Relaxed structures: Ga2Al2As3Sb

In Ga2Al2As3Sb, one As atom in 12 (site 1 of 2) was replaced by Si or P. All runs used one cell of 32 atoms, in which the atoms and the lattice relaxed.

Si substituting for As (site 1 of 2) in Ga2Al2As3Sb (C2), 1 in 12, spin-polarized, relaxed in PBEsol (VASP):
32
Lattice="2.5778 5.766 -5.1586 -2.5778 5.766 5.1586 12.9937 0 0.0522" pbc="T T T"
As 5.192 5.035 -3.874
Al 9.75 3.532 -3.102
Al 3.269 6.402 -3.11
As 1.289 5.048 -2.579
Si 7.786 7.933 -2.553
Al 5.822 3.532 -2.004
Al 12.302 6.402 -1.996
As 3.892 2.154 -1.273
As 3.875 7.93 -1.255
As 10.38 5.035 -1.232
Ga 8.499 0.785 -0.655
Ga 2.032 3.678 -0.684
Ga 8.534 6.606 -0.699
Ga 1.994 9.427 -0.674
Sb 0.032 2.162 0.011
Sb 6.518 5.052 0.032
Sb 12.962 7.928 0.041
Sb 6.475 10.818 0.021
Ga 11 3.661 0.726
Ga 4.494 6.551 0.707
Ga 10.961 9.444 0.736
Ga 4.459 0.84 0.751
As 9.119 2.164 1.307
As 2.603 5.059 1.289
As 9.101 7.92 1.325
Al 0.669 6.42 2.025
Al 7.188 3.507 2.094
As -1.289 5.04 2.579
As 5.208 7.93 2.605
Al 3.228 3.507 3.117
Al 9.747 6.42 3.186
As 7.813 5.059 3.922

P substituting for As (site 1 of 2) in Ga2Al2As3Sb (C2), 1 in 12, relaxed in PBEsol (VASP):
32
Lattice="2.5845 5.7831 -5.174 -2.5845 5.7831 5.174 12.8738 0 -0.0243" pbc="T T T"
As 5.174 5.078 -3.892
Al 9.686 3.544 -3.155
Al 3.242 6.439 -3.149
As 1.292 5.063 -2.587
P 7.729 7.948 -2.599
Al 5.772 3.544 -2.043
Al 12.216 6.439 -2.05
As 3.864 2.169 -1.266
As 10.284 5.078 -1.306
As 3.881 7.954 -1.298
Ga 8.414 6.609 -0.753
Ga 8.438 0.79 -0.701
Ga 1.99 3.68 -0.69
Ga 2.024 9.479 -0.693
Sb 12.845 2.172 -0.038
Sb 6.441 5.065 -0.011
Sb 0.028 7.956 0.014
Sb 6.433 10.848 -0.013
Ga 4.46 0.826 0.729
Ga 10.85 3.696 0.669
Ga 4.436 6.573 0.676
Ga 10.884 9.463 0.666
As 9.01 7.952 1.241
As 8.993 2.171 1.274
As 2.59 5.041 1.286
Al 7.041 3.505 2.03
Al 0.679 6.423 2.052
As -1.292 5.066 2.587
As 5.145 7.954 2.575
Al 3.248 3.505 3.119
Al 9.61 6.423 3.097
As 7.699 5.041 3.864
